Relaxed structures: PdZrF6

In PdZrF6, every Pd atom was replaced by Ni or Pt. Each began in the structure of PdZrF6, and the atoms and the lattice relaxed within its symmetry.

PdZrF6 (R-3), relaxed in r2SCAN:
{"group": "R-3", "cell": {"a": 5.876, "c": 14.418}, "sites": [["F", "18f", 0.0114, 0.4852, 0.2472], ["Pd", "3a", 0, 0, 0], ["Zr", "3b", 0, 0, 0.5]]}

NiZrF6 (R-3), spin-polarized, relaxed in r2SCAN:
{"group": "R-3", "cell": {"a": 5.644, "c": 13.851}, "sites": [["F", "18f", 0.0019, 0.5231, 0.7495], ["Ni", "3a", 0, 0, 0], ["Zr", "3b", 0, 0, 0.5]]}

PtZrF6 (R-3), relaxed in r2SCAN (doubtful: the cell's symmetry or starting geometry may have kept it from a lower structure):
{"group": "R-3", "cell": {"a": 5.939, "c": 14.567}, "sites": [["F", "18f", 0.0142, 0.4963, 0.2464], ["Pt", "3a", 0, 0, 0], ["Zr", "3b", 0, 0, 0.5]]}

NiZrF6 (R-3m), held on the lattice of PdZrF6, spin-polarized, relaxed in PBEsol (doubtful):
{"group": "R-3m", "cell": {"a": 5.8, "c": 14.369}, "sites": [["F", "18h", 0.0022, 0.5011, 0.2492], ["Ni", "3a", 0, 0, 0], ["Zr", "3b", 0, 0, 0.5]]}

NiZrF6 (R-3m), held on the lattice of PdZrF6, spin-polarized, relaxed in r2SCAN (doubtful: it relaxed to a cell whose proportions differ from the given one's by over 8%):
{"group": "R-3m", "cell": {"a": 5.402, "c": 14.686}, "sites": [["F", "18h", 0.0057, 0.5029, 0.7505], ["Ni", "3a", 0, 0, 0], ["Zr", "3b", 0, 0, 0.5]]}
